Relaxed structures: C20H10N2

Hydrostatic pressure was applied to C20H10N2. The atoms and the lattice relaxed at each pressure.

C20H10N2 (P-1), relaxed in r2SCAN+D3(BJ) (our DFT code) (doubtful: two programs disagree under rVV10):
{"group": "P-1", "cell": {"a": 3.761, "b": 12.666, "c": 13.405, "alpha": 94.58, "beta": 91.71, "gamma": 91.75}, "sites": [["C", "2i", 0.0059, 0.1881, 0.1231], ["C", "2i", 0.0518, 0.1436, 0.2152], ["C", "2i", 0.0791, 0.7175, 0.0582], ["C", "2i", 0.0937, 0.9593, 0.775], ["C", "2i", 0.0953, 0.3386, 0.0206], ["C", "2i", 0.1431, 0.294, 0.1136], ["C", "2i", 0.1726, 0.8677, 0.9608], ["C", "2i", 0.1882, 0.6763, 0.3649], ["C", "2i", 0.2149, 0.8218, 0.0489], ["C", "2i", 0.2302, 0.1988, 0.2993], ["C", "2i", 0.2404, 0.6288, 0.4517], ["C", "2i", 0.2796, 0.1533, 0.3902], ["C", "2i", 0.3146, 0.7819, 0.3568], ["C", "2i", 0.3198, 0.3494, 0.1967], ["C", "2i", 0.3652, 0.3053, 0.2902], ["C", "2i", 0.416, 0.6843, 0.5365], ["C", "2i", 0.4548, 0.2083, 0.472], ["C", "2i", 0.4629, 0.6389, 0.6268], ["C", "2i", 0.4679, 0.452, 0.1863], ["C", "2i", 0.4897, 0.8376, 0.4357], ["H", "2i", 0.0482, 0.6338, 0.3015], ["H", "2i", 0.1142, 0.6818, 0.1282], ["H", "2i", 0.1478, 0.5479, 0.4576], ["H", "2i", 0.18, 0.073, 0.3967], ["H", "2i", 0.2014, 0.4178, 0.0124], ["H", "2i", 0.2729, 0.8185, 0.2875], ["H", "2i", 0.2748, 0.9474, 0.9532], ["H", "2i", 0.3554, 0.8645, 0.112], ["H", "2i", 0.363, 0.5587, 0.6333], ["H", "2i", 0.4064, 0.0827, 0.5716], ["N", "2i", 0.2205, 0.0425, 0.767], ["N", "2i", 0.4014, 0.4653, 0.8215]]}

C20H10N2 (P-1), relaxed in r2SCAN+D4 (VASP):
{"group": "P-1", "cell": {"a": 3.756, "b": 12.609, "c": 13.398, "alpha": 94.55, "beta": 91.82, "gamma": 91.74}, "sites": [["C", "2i", 0.0053, 0.1878, 0.1229], ["C", "2i", 0.0514, 0.1432, 0.2151], ["C", "2i", 0.0798, 0.7176, 0.0588], ["C", "2i", 0.0947, 0.96, 0.775], ["C", "2i", 0.0952, 0.3389, 0.02], ["C", "2i", 0.1429, 0.2941, 0.1132], ["C", "2i", 0.1738, 0.8684, 0.9611], ["C", "2i", 0.1875, 0.6757, 0.3643], ["C", "2i", 0.2162, 0.8223, 0.0494], ["C", "2i", 0.2302, 0.1986, 0.2993], ["C", "2i", 0.2399, 0.6281, 0.4513], ["C", "2i", 0.2796, 0.1528, 0.3903], ["C", "2i", 0.3141, 0.7819, 0.3562], ["C", "2i", 0.3202, 0.3497, 0.1964], ["C", "2i", 0.3657, 0.3056, 0.2901], ["C", "2i", 0.4155, 0.6839, 0.5363], ["C", "2i", 0.4552, 0.2082, 0.4722], ["C", "2i", 0.4622, 0.6384, 0.6268], ["C", "2i", 0.4691, 0.4526, 0.186], ["C", "2i", 0.4894, 0.8379, 0.4353], ["H", "2i", 0.0473, 0.633, 0.3008], ["H", "2i", 0.1149, 0.6817, 0.1291], ["H", "2i", 0.1476, 0.5466, 0.4572], ["H", "2i", 0.1796, 0.0721, 0.3969], ["H", "2i", 0.202, 0.4185, 0.0118], ["H", "2i", 0.2726, 0.8186, 0.2867], ["H", "2i", 0.2763, 0.9486, 0.9534], ["H", "2i", 0.3573, 0.8652, 0.1127], ["H", "2i", 0.362, 0.5576, 0.6333], ["H", "2i", 0.4061, 0.082, 0.572], ["N", "2i", 0.2229, 0.0439, 0.7669], ["N", "2i", 0.3985, 0.464, 0.8219]]}

C20H10N2 (P-1), relaxed in HSE06+D3(BJ) (our DFT code):
{"group": "P-1", "cell": {"a": 3.804, "b": 12.68, "c": 13.442, "alpha": 94.51, "beta": 92.51, "gamma": 92.07}, "sites": [["C", "2i", 0.0055, 0.1886, 0.1234], ["C", "2i", 0.0508, 0.1444, 0.2149], ["C", "2i", 0.079, 0.7169, 0.0572], ["C", "2i", 0.0953, 0.9587, 0.7758], ["C", "2i", 0.0965, 0.3386, 0.0213], ["C", "2i", 0.1442, 0.294, 0.1143], ["C", "2i", 0.1742, 0.8668, 0.9607], ["C", "2i", 0.1863, 0.6769, 0.3657], ["C", "2i", 0.2164, 0.8209, 0.0482], ["C", "2i", 0.2294, 0.1991, 0.299], ["C", "2i", 0.2384, 0.6296, 0.452], ["C", "2i", 0.2787, 0.1537, 0.3896], ["C", "2i", 0.3138, 0.7824, 0.358], ["C", "2i", 0.3206, 0.3488, 0.1971], ["C", "2i", 0.3653, 0.305, 0.2902], ["C", "2i", 0.4155, 0.6848, 0.5369], ["C", "2i", 0.4546, 0.2084, 0.4712], ["C", "2i", 0.4624, 0.6395, 0.6267], ["C", "2i", 0.4693, 0.4515, 0.1872], ["C", "2i", 0.4894, 0.8376, 0.4366], ["H", "2i", 0.0457, 0.6346, 0.3022], ["H", "2i", 0.1141, 0.6811, 0.1271], ["H", "2i", 0.145, 0.5488, 0.4576], ["H", "2i", 0.1783, 0.0736, 0.396], ["H", "2i", 0.2037, 0.4176, 0.0135], ["H", "2i", 0.2719, 0.819, 0.2887], ["H", "2i", 0.277, 0.9464, 0.9536], ["H", "2i", 0.3578, 0.8633, 0.1115], ["H", "2i", 0.3625, 0.5594, 0.633], ["H", "2i", 0.4066, 0.0828, 0.5704], ["N", "2i", 0.2202, 0.0416, 0.7683], ["N", "2i", 0.4017, 0.4661, 0.8201]]}

C20H10N2 (P-1), relaxed in PBEsol+D3 (SIESTA):
{"group": "P-1", "cell": {"a": 3.622, "b": 12.732, "c": 13.152, "alpha": 95.38, "beta": 90.52, "gamma": 90.67}, "sites": [["C", "2i", 0.0069, 0.8109, 0.8798], ["C", "2i", 0.0443, 0.1447, 0.2149], ["C", "2i", 0.0775, 0.3412, 0.0159], ["C", "2i", 0.105, 0.9588, 0.7751], ["C", "2i", 0.1095, 0.7152, 0.0651], ["C", "2i", 0.1314, 0.2956, 0.1107], ["C", "2i", 0.1393, 0.6764, 0.3559], ["C", "2i", 0.1936, 0.8676, 0.9655], ["C", "2i", 0.2054, 0.6276, 0.4447], ["C", "2i", 0.2308, 0.2, 0.3012], ["C", "2i", 0.2456, 0.8207, 0.0561], ["C", "2i", 0.2665, 0.783, 0.3482], ["C", "2i", 0.2864, 0.1535, 0.394], ["C", "2i", 0.3162, 0.3511, 0.1961], ["C", "2i", 0.3675, 0.307, 0.292], ["C", "2i", 0.3945, 0.683, 0.5309], ["C", "2i", 0.4505, 0.6365, 0.6233], ["C", "2i", 0.4583, 0.8384, 0.4289], ["C", "2i", 0.4675, 0.4543, 0.1856], ["C", "2i", 0.4753, 0.2088, 0.4774], ["H", "2i", 0.0188, 0.3666, 0.7093], ["H", "2i", 0.1092, 0.5445, 0.4507], ["H", "2i", 0.1567, 0.6772, 0.1373], ["H", "2i", 0.1821, 0.0712, 0.4004], ["H", "2i", 0.1885, 0.4224, 0.0074], ["H", "2i", 0.2095, 0.8223, 0.2772], ["H", "2i", 0.2972, 0.9495, 0.9572], ["H", "2i", 0.3488, 0.5541, 0.6306], ["H", "2i", 0.3997, 0.8642, 0.1218], ["H", "2i", 0.4335, 0.0801, 0.5792], ["N", "2i", 0.2388, 0.0438, 0.7677], ["N", "2i", 0.3951, 0.461, 0.8216]]}

C20H10N2 (P-1), at 1.5 GPa, relaxed in r2SCAN+D3(BJ) (our DFT code):
{"group": "P-1", "cell": {"a": 3.628, "b": 12.303, "c": 13.123, "alpha": 95.24, "beta": 90.55, "gamma": 90.76}, "sites": [["C", "2i", 0.0036, 0.1857, 0.1218], ["C", "2i", 0.053, 0.1407, 0.2152], ["C", "2i", 0.0887, 0.3401, 0.0177], ["C", "2i", 0.0888, 0.718, 0.062], ["C", "2i", 0.0957, 0.9641, 0.774], ["C", "2i", 0.1392, 0.2945, 0.1121], ["C", "2i", 0.17, 0.6742, 0.3597], ["C", "2i", 0.1791, 0.8718, 0.963], ["C", "2i", 0.2247, 0.8249, 0.0522], ["C", "2i", 0.2267, 0.6255, 0.4475], ["C", "2i", 0.2348, 0.1974, 0.3003], ["C", "2i", 0.2864, 0.1508, 0.3924], ["C", "2i", 0.2975, 0.7824, 0.3514], ["C", "2i", 0.3192, 0.3515, 0.1962], ["C", "2i", 0.368, 0.3069, 0.2911], ["C", "2i", 0.4057, 0.6823, 0.5335], ["C", "2i", 0.4555, 0.6359, 0.6249], ["C", "2i", 0.4657, 0.2074, 0.4751], ["C", "2i", 0.4692, 0.4562, 0.1848], ["C", "2i", 0.4758, 0.8397, 0.4314], ["H", "2i", 0.0245, 0.631, 0.2957], ["H", "2i", 0.1272, 0.6817, 0.1331], ["H", "2i", 0.1342, 0.5424, 0.4532], ["H", "2i", 0.1861, 0.0684, 0.399], ["H", "2i", 0.1952, 0.4213, 0.0092], ["H", "2i", 0.253, 0.8198, 0.2812], ["H", "2i", 0.2811, 0.9536, 0.9548], ["H", "2i", 0.3555, 0.5535, 0.6317], ["H", "2i", 0.3703, 0.8684, 0.1159], ["H", "2i", 0.4178, 0.0788, 0.576], ["N", "2i", 0.2276, 0.0488, 0.7654], ["N", "2i", 0.396, 0.4594, 0.8238]]}

C20H10N2 (P-1), at 1.5 GPa, relaxed in rVV10 (our DFT code):
{"group": "P-1", "cell": {"a": 3.648, "b": 12.33, "c": 13.148, "alpha": 95.25, "beta": 90.74, "gamma": 90.88}, "sites": [["C", "2i", 0.0022, 0.1859, 0.1209], ["C", "2i", 0.0527, 0.1403, 0.2146], ["C", "2i", 0.0847, 0.3414, 0.0169], ["C", "2i", 0.0941, 0.7167, 0.0633], ["C", "2i", 0.0966, 0.965, 0.775], ["C", "2i", 0.1376, 0.2953, 0.1115], ["C", "2i", 0.1629, 0.6745, 0.3579], ["C", "2i", 0.1808, 0.8718, 0.9646], ["C", "2i", 0.2216, 0.6252, 0.4458], ["C", "2i", 0.2291, 0.8242, 0.054], ["C", "2i", 0.2358, 0.1973, 0.3003], ["C", "2i", 0.289, 0.7834, 0.3501], ["C", "2i", 0.2901, 0.1501, 0.3925], ["C", "2i", 0.3189, 0.3525, 0.1961], ["C", "2i", 0.3689, 0.3073, 0.2913], ["C", "2i", 0.4015, 0.6822, 0.5324], ["C", "2i", 0.4541, 0.6352, 0.6241], ["C", "2i", 0.4681, 0.8409, 0.4306], ["C", "2i", 0.4692, 0.4577, 0.185], ["C", "2i", 0.4708, 0.2067, 0.4758], ["H", "2i", 0.017, 0.6311, 0.2934], ["H", "2i", 0.1307, 0.5415, 0.4512], ["H", "2i", 0.1351, 0.6799, 0.1345], ["H", "2i", 0.1901, 0.4232, 0.0086], ["H", "2i", 0.1912, 0.0671, 0.3989], ["H", "2i", 0.2421, 0.8211, 0.2797], ["H", "2i", 0.2812, 0.9543, 0.957], ["H", "2i", 0.3558, 0.5522, 0.6305], ["H", "2i", 0.3755, 0.8679, 0.1182], ["H", "2i", 0.4272, 0.0769, 0.5765], ["N", "2i", 0.2296, 0.0502, 0.7664], ["N", "2i", 0.3949, 0.4573, 0.8233]]}

C20H10N2 (P-1), at 1.5 GPa, relaxed in PBEsol+D3 (SIESTA):
{"group": "P-1", "cell": {"a": 3.507, "b": 12.341, "c": 13.04, "alpha": 95.7, "beta": 90.17, "gamma": 90.43}, "sites": [["C", "2i", 0.0035, 0.1858, 0.1194], ["C", "2i", 0.049, 0.8589, 0.7851], ["C", "2i", 0.0797, 0.6586, 0.9862], ["C", "2i", 0.1034, 0.0356, 0.2259], ["C", "2i", 0.1055, 0.2823, 0.9324], ["C", "2i", 0.1328, 0.7048, 0.8905], ["C", "2i", 0.1419, 0.3276, 0.6471], ["C", "2i", 0.1913, 0.1268, 0.0337], ["C", "2i", 0.205, 0.3771, 0.5573], ["C", "2i", 0.2357, 0.8017, 0.6984], ["C", "2i", 0.2432, 0.1743, 0.9422], ["C", "2i", 0.2704, 0.2183, 0.6552], ["C", "2i", 0.2913, 0.8492, 0.6051], ["C", "2i", 0.3176, 0.6472, 0.8046], ["C", "2i", 0.3702, 0.6917, 0.708], ["C", "2i", 0.3926, 0.3196, 0.4703], ["C", "2i", 0.4474, 0.3669, 0.3771], ["C", "2i", 0.4579, 0.1605, 0.5736], ["C", "2i", 0.4714, 0.5419, 0.8161], ["C", "2i", 0.4794, 0.7918, 0.5212], ["H", "2i", 0.0154, 0.6283, 0.2869], ["H", "2i", 0.1102, 0.4625, 0.5513], ["H", "2i", 0.15, 0.3203, 0.8591], ["H", "2i", 0.1878, 0.9339, 0.5986], ["H", "2i", 0.191, 0.5753, 0.9951], ["H", "2i", 0.2195, 0.1791, 0.7276], ["H", "2i", 0.2954, 0.0427, 0.0429], ["H", "2i", 0.3458, 0.4516, 0.3694], ["H", "2i", 0.4003, 0.13, 0.8763], ["H", "2i", 0.4313, 0.923, 0.4182], ["N", "2i", 0.2435, 0.9491, 0.234], ["N", "2i", 0.3859, 0.5443, 0.1758]]}

C20H10N2 (P-1), at 3 GPa, relaxed in r2SCAN+D3(BJ) (our DFT code):
{"group": "P-1", "cell": {"a": 3.542, "b": 12.07, "c": 13.012, "alpha": 84.47, "beta": 89.99, "gamma": 89.96}, "sites": [["C", "2i", 0.0022, 0.816, 0.1215], ["C", "2i", 0.0533, 0.8611, 0.2156], ["C", "2i", 0.086, 0.6601, 0.0159], ["C", "2i", 0.0911, 0.2799, 0.064], ["C", "2i", 0.0972, 0.0327, 0.7731], ["C", "2i", 0.1374, 0.7056, 0.1112], ["C", "2i", 0.1639, 0.3283, 0.3575], ["C", "2i", 0.1835, 0.1249, 0.9631], ["C", "2i", 0.2192, 0.3773, 0.446], ["C", "2i", 0.2296, 0.1718, 0.0532], ["C", "2i", 0.2364, 0.8032, 0.3011], ["C", "2i", 0.2895, 0.8505, 0.3936], ["C", "2i", 0.2942, 0.2188, 0.3486], ["C", "2i", 0.3189, 0.6473, 0.1956], ["C", "2i", 0.3704, 0.6922, 0.2912], ["C", "2i", 0.4007, 0.3194, 0.5323], ["C", "2i", 0.4506, 0.3663, 0.6246], ["C", "2i", 0.4705, 0.7927, 0.4767], ["C", "2i", 0.4713, 0.5413, 0.1837], ["C", "2i", 0.4727, 0.1601, 0.429], ["H", "2i", 0.0162, 0.3722, 0.2933], ["H", "2i", 0.1261, 0.4616, 0.4519], ["H", "2i", 0.1285, 0.316, 0.136], ["H", "2i", 0.1879, 0.9341, 0.4006], ["H", "2i", 0.1935, 0.5778, 0.0069], ["H", "2i", 0.252, 0.1816, 0.2775], ["H", "2i", 0.2871, 0.0421, 0.9541], ["H", "2i", 0.3494, 0.4498, 0.632], ["H", "2i", 0.3779, 0.1276, 0.117], ["H", "2i", 0.418, 0.9225, 0.5787], ["N", "2i", 0.2326, 0.947, 0.7642], ["N", "2i", 0.3911, 0.544, 0.8258]]}

C20H10N2 (P-1), at 3 GPa, relaxed in rVV10 (our DFT code):
{"group": "P-1", "cell": {"a": 3.564, "b": 12.115, "c": 13.035, "alpha": 95.59, "beta": 90.07, "gamma": 90.08}, "sites": [["C", "2i", 0.0017, 0.1844, 0.1208], ["C", "2i", 0.0534, 0.1388, 0.2151], ["C", "2i", 0.0829, 0.3412, 0.0155], ["C", "2i", 0.096, 0.7186, 0.0649], ["C", "2i", 0.0974, 0.9676, 0.7739], ["C", "2i", 0.1359, 0.2953, 0.1109], ["C", "2i", 0.1578, 0.6724, 0.356], ["C", "2i", 0.184, 0.8747, 0.9644], ["C", "2i", 0.2157, 0.6228, 0.4447], ["C", "2i", 0.2323, 0.8273, 0.0547], ["C", "2i", 0.2376, 0.1967, 0.301], ["C", "2i", 0.286, 0.7825, 0.3477], ["C", "2i", 0.2925, 0.1491, 0.3937], ["C", "2i", 0.3182, 0.3535, 0.1957], ["C", "2i", 0.3704, 0.3082, 0.2915], ["C", "2i", 0.3978, 0.6807, 0.5314], ["C", "2i", 0.4502, 0.6334, 0.6238], ["C", "2i", 0.4655, 0.8411, 0.4286], ["C", "2i", 0.47, 0.4599, 0.1841], ["C", "2i", 0.4752, 0.2067, 0.4771], ["H", "2i", 0.0094, 0.6285, 0.2914], ["H", "2i", 0.1236, 0.5381, 0.4502], ["H", "2i", 0.1358, 0.682, 0.1368], ["H", "2i", 0.1892, 0.424, 0.0067], ["H", "2i", 0.1924, 0.065, 0.4005], ["H", "2i", 0.2409, 0.8201, 0.2766], ["H", "2i", 0.286, 0.9581, 0.9561], ["H", "2i", 0.3507, 0.5494, 0.6307], ["H", "2i", 0.3813, 0.8715, 0.1189], ["H", "2i", 0.4272, 0.0758, 0.5789], ["N", "2i", 0.2339, 0.0537, 0.765], ["N", "2i", 0.3916, 0.4544, 0.825]]}

C20H10N2 (P-1), at 3 GPa, relaxed in r2SCAN+D4 (VASP):
{"group": "P-1", "cell": {"a": 3.541, "b": 12.039, "c": 13.024, "alpha": 95.53, "beta": 90.07, "gamma": 90.02}, "sites": [["C", "2i", 0.0015, 0.1837, 0.1217], ["C", "2i", 0.053, 0.1385, 0.2158], ["C", "2i", 0.0862, 0.3398, 0.016], ["C", "2i", 0.0913, 0.7205, 0.064], ["C", "2i", 0.0971, 0.9679, 0.773], ["C", "2i", 0.1374, 0.2942, 0.1112], ["C", "2i", 0.1647, 0.671, 0.3574], ["C", "2i", 0.1843, 0.8758, 0.9628], ["C", "2i", 0.2198, 0.6221, 0.4462], ["C", "2i", 0.2303, 0.8289, 0.0531], ["C", "2i", 0.2362, 0.1966, 0.3011], ["C", "2i", 0.2891, 0.1492, 0.3937], ["C", "2i", 0.2954, 0.7808, 0.3485], ["C", "2i", 0.3193, 0.3527, 0.1956], ["C", "2i", 0.3708, 0.3078, 0.2912], ["C", "2i", 0.4004, 0.6804, 0.5325], ["C", "2i", 0.4501, 0.6334, 0.6248], ["C", "2i", 0.4701, 0.2074, 0.4766], ["C", "2i", 0.4715, 0.4589, 0.1835], ["C", "2i", 0.4735, 0.8398, 0.4289], ["H", "2i", 0.0172, 0.6268, 0.2932], ["H", "2i", 0.1267, 0.5375, 0.4521], ["H", "2i", 0.1281, 0.6845, 0.1361], ["H", "2i", 0.1869, 0.0654, 0.4007], ["H", "2i", 0.1944, 0.4223, 0.0068], ["H", "2i", 0.2542, 0.8179, 0.2772], ["H", "2i", 0.2884, 0.9588, 0.9535], ["H", "2i", 0.3483, 0.5497, 0.6323], ["H", "2i", 0.379, 0.8733, 0.1169], ["H", "2i", 0.4163, 0.0775, 0.5789], ["N", "2i", 0.2329, 0.0543, 0.7642], ["N", "2i", 0.3895, 0.4553, 0.826]]}

C20H10N2 (P-1), at 3 GPa, relaxed in HSE06+D3(BJ) (our DFT code):
{"group": "P-1", "cell": {"a": 3.55, "b": 12.042, "c": 13.04, "alpha": 95.39, "beta": 90.49, "gamma": 90.25}, "sites": [["C", "2i", 0.0021, 0.1843, 0.1219], ["C", "2i", 0.0525, 0.1391, 0.2155], ["C", "2i", 0.0873, 0.3404, 0.0167], ["C", "2i", 0.0912, 0.7192, 0.0629], ["C", "2i", 0.0987, 0.9676, 0.7737], ["C", "2i", 0.1387, 0.2945, 0.1118], ["C", "2i", 0.1639, 0.6719, 0.3584], ["C", "2i", 0.1837, 0.8749, 0.9629], ["C", "2i", 0.22, 0.6228, 0.4465], ["C", "2i", 0.2301, 0.8277, 0.0525], ["C", "2i", 0.2352, 0.1968, 0.3009], ["C", "2i", 0.2885, 0.1494, 0.3932], ["C", "2i", 0.2938, 0.7818, 0.3499], ["C", "2i", 0.3197, 0.3525, 0.196], ["C", "2i", 0.3703, 0.3075, 0.2912], ["C", "2i", 0.4013, 0.6809, 0.5329], ["C", "2i", 0.4515, 0.6338, 0.6246], ["C", "2i", 0.4696, 0.2072, 0.4759], ["C", "2i", 0.4724, 0.8403, 0.4299], ["C", "2i", 0.4726, 0.4591, 0.1843], ["H", "2i", 0.0167, 0.6278, 0.2941], ["H", "2i", 0.1274, 0.5382, 0.4522], ["H", "2i", 0.1288, 0.683, 0.1347], ["H", "2i", 0.1866, 0.0656, 0.4], ["H", "2i", 0.1955, 0.4228, 0.0078], ["H", "2i", 0.2515, 0.819, 0.2788], ["H", "2i", 0.287, 0.9579, 0.9542], ["H", "2i", 0.3509, 0.55, 0.6318], ["H", "2i", 0.3784, 0.8719, 0.1164], ["H", "2i", 0.4189, 0.077, 0.5777], ["N", "2i", 0.2323, 0.0534, 0.7654], ["N", "2i", 0.391, 0.4556, 0.8246]]}

C20H10N2 (P-1), at 3 GPa, relaxed in PBEsol+D3 (SIESTA):
{"group": "P-1", "cell": {"a": 3.43, "b": 12.202, "c": 12.861, "alpha": 95.98, "beta": 91.1, "gamma": 90.85}, "sites": [["C", "2i", 0.0033, 0.1843, 0.1189], ["C", "2i", 0.0517, 0.8603, 0.7846], ["C", "2i", 0.0727, 0.6583, 0.9875], ["C", "2i", 0.1027, 0.0336, 0.2271], ["C", "2i", 0.1134, 0.2814, 0.9306], ["C", "2i", 0.1291, 0.7049, 0.8912], ["C", "2i", 0.1302, 0.3293, 0.6499], ["C", "2i", 0.1926, 0.1242, 0.033], ["C", "2i", 0.1978, 0.3793, 0.5596], ["C", "2i", 0.2392, 0.8021, 0.6975], ["C", "2i", 0.2475, 0.172, 0.9408], ["C", "2i", 0.2561, 0.2187, 0.6581], ["C", "2i", 0.2974, 0.8501, 0.6034], ["C", "2i", 0.3149, 0.6464, 0.8048], ["C", "2i", 0.3708, 0.6908, 0.7073], ["C", "2i", 0.3872, 0.3212, 0.4721], ["C", "2i", 0.4446, 0.3688, 0.3781], ["C", "2i", 0.445, 0.1601, 0.576], ["C", "2i", 0.4685, 0.5402, 0.8172], ["C", "2i", 0.4883, 0.7917, 0.5193], ["H", "2i", 0.0323, 0.6265, 0.2841], ["H", "2i", 0.1041, 0.4657, 0.5535], ["H", "2i", 0.164, 0.3198, 0.857], ["H", "2i", 0.1811, 0.5739, 0.9967], ["H", "2i", 0.1955, 0.9358, 0.5966], ["H", "2i", 0.1991, 0.1789, 0.7307], ["H", "2i", 0.2949, 0.0392, 0.0428], ["H", "2i", 0.3452, 0.4544, 0.3698], ["H", "2i", 0.408, 0.1274, 0.8747], ["H", "2i", 0.4457, 0.9245, 0.4157], ["N", "2i", 0.2492, 0.9469, 0.2352], ["N", "2i", 0.3864, 0.5467, 0.1741]]}

C20H10N2 (P-1), at 4.5 GPa, relaxed in r2SCAN+D3(BJ) (our DFT code):
{"group": "P-1", "cell": {"a": 3.479, "b": 11.901, "c": 12.926, "alpha": 95.81, "beta": 90.51, "gamma": 90.41}, "sites": [["C", "2i", 0.0006, 0.8171, 0.8786], ["C", "2i", 0.0535, 0.8626, 0.7841], ["C", "2i", 0.0835, 0.6598, 0.9847], ["C", "2i", 0.0939, 0.2789, 0.935], ["C", "2i", 0.0985, 0.0303, 0.2274], ["C", "2i", 0.1351, 0.7054, 0.8891], ["C", "2i", 0.1584, 0.3295, 0.644], ["C", "2i", 0.1877, 0.1227, 0.037], ["C", "2i", 0.2133, 0.379, 0.5551], ["C", "2i", 0.2343, 0.1697, 0.9463], ["C", "2i", 0.2381, 0.8038, 0.6986], ["C", "2i", 0.2906, 0.219, 0.653], ["C", "2i", 0.2917, 0.8517, 0.6058], ["C", "2i", 0.3183, 0.6462, 0.8044], ["C", "2i", 0.3717, 0.6915, 0.7085], ["C", "2i", 0.3965, 0.3205, 0.4684], ["C", "2i", 0.4466, 0.3678, 0.3757], ["C", "2i", 0.4698, 0.1594, 0.5722], ["C", "2i", 0.4722, 0.5393, 0.8168], ["C", "2i", 0.4748, 0.793, 0.5226], ["H", "2i", 0.0086, 0.3739, 0.7083], ["H", "2i", 0.1195, 0.4641, 0.5492], ["H", "2i", 0.1306, 0.3147, 0.8625], ["H", "2i", 0.1889, 0.9363, 0.5988], ["H", "2i", 0.1918, 0.5765, 0.9939], ["H", "2i", 0.2501, 0.182, 0.7247], ["H", "2i", 0.2925, 0.0391, 0.0465], ["H", "2i", 0.3444, 0.4522, 0.3681], ["H", "2i", 0.385, 0.1251, 0.8824], ["H", "2i", 0.4184, 0.9238, 0.42], ["N", "2i", 0.2359, 0.9437, 0.2362], ["N", "2i", 0.3879, 0.5468, 0.1734]]}

C20H10N2 (P-1), at 4.5 GPa, relaxed in r2SCAN+D4 (VASP):
{"group": "P-1", "cell": {"a": 3.479, "b": 11.868, "c": 12.938, "alpha": 95.81, "beta": 90.47, "gamma": 90.45}, "sites": [["C", "2i", 0, 0.1826, 0.1216], ["C", "2i", 0.0534, 0.8629, 0.784], ["C", "2i", 0.0835, 0.6598, 0.9848], ["C", "2i", 0.0938, 0.2786, 0.9351], ["C", "2i", 0.0977, 0.0297, 0.2275], ["C", "2i", 0.1351, 0.7055, 0.8891], ["C", "2i", 0.1593, 0.3303, 0.644], ["C", "2i", 0.1883, 0.1221, 0.0373], ["C", "2i", 0.2139, 0.3796, 0.5549], ["C", "2i", 0.2346, 0.1691, 0.9465], ["C", "2i", 0.2379, 0.804, 0.6984], ["C", "2i", 0.2916, 0.852, 0.6057], ["C", "2i", 0.2923, 0.2195, 0.6531], ["C", "2i", 0.3185, 0.6461, 0.8045], ["C", "2i", 0.3723, 0.6915, 0.7086], ["C", "2i", 0.3958, 0.3206, 0.4682], ["C", "2i", 0.446, 0.3681, 0.3755], ["C", "2i", 0.4705, 0.1596, 0.5723], ["C", "2i", 0.4718, 0.539, 0.817], ["C", "2i", 0.4741, 0.793, 0.5226], ["H", "2i", 0.0097, 0.3749, 0.7083], ["H", "2i", 0.1201, 0.4651, 0.549], ["H", "2i", 0.1298, 0.3144, 0.8624], ["H", "2i", 0.1881, 0.9368, 0.5986], ["H", "2i", 0.1926, 0.5763, 0.9941], ["H", "2i", 0.2532, 0.1826, 0.725], ["H", "2i", 0.2935, 0.0384, 0.0472], ["H", "2i", 0.3434, 0.4528, 0.3678], ["H", "2i", 0.3857, 0.1243, 0.8826], ["H", "2i", 0.4166, 0.9239, 0.4198], ["N", "2i", 0.2355, 0.9424, 0.2362], ["N", "2i", 0.3873, 0.5477, 0.173]]}

C20H10N2 (P-1), at 4.5 GPa, relaxed in HSE06+D3(BJ) (our DFT code):
{"group": "P-1", "cell": {"a": 3.482, "b": 11.868, "c": 12.94, "alpha": 95.7, "beta": 90.15, "gamma": 90.27}, "sites": [["C", "2i", 0.0009, 0.8169, 0.8782], ["C", "2i", 0.0528, 0.8623, 0.7843], ["C", "2i", 0.085, 0.6593, 0.9843], ["C", "2i", 0.0935, 0.2798, 0.9359], ["C", "2i", 0.0996, 0.0299, 0.2269], ["C", "2i", 0.1369, 0.7053, 0.8886], ["C", "2i", 0.1587, 0.3296, 0.6431], ["C", "2i", 0.1873, 0.1229, 0.037], ["C", "2i", 0.2143, 0.3791, 0.5546], ["C", "2i", 0.2339, 0.1702, 0.9469], ["C", "2i", 0.2368, 0.8038, 0.6987], ["C", "2i", 0.2907, 0.8518, 0.6061], ["C", "2i", 0.2908, 0.2187, 0.652], ["C", "2i", 0.3191, 0.6464, 0.8042], ["C", "2i", 0.3716, 0.6917, 0.7086], ["C", "2i", 0.397, 0.3202, 0.4679], ["C", "2i", 0.4476, 0.3678, 0.3757], ["C", "2i", 0.4694, 0.1592, 0.5716], ["C", "2i", 0.4733, 0.7931, 0.5232], ["C", "2i", 0.4735, 0.5388, 0.8164], ["H", "2i", 0.0095, 0.374, 0.7076], ["H", "2i", 0.1209, 0.4645, 0.549], ["H", "2i", 0.1302, 0.3158, 0.8635], ["H", "2i", 0.1876, 0.9366, 0.5991], ["H", "2i", 0.1942, 0.5759, 0.9935], ["H", "2i", 0.2506, 0.1816, 0.7237], ["H", "2i", 0.2918, 0.0391, 0.0463], ["H", "2i", 0.3461, 0.4525, 0.3683], ["H", "2i", 0.3846, 0.1256, 0.8829], ["H", "2i", 0.4192, 0.9244, 0.4207], ["N", "2i", 0.2354, 0.9433, 0.2352], ["N", "2i", 0.3879, 0.5472, 0.1741]]}
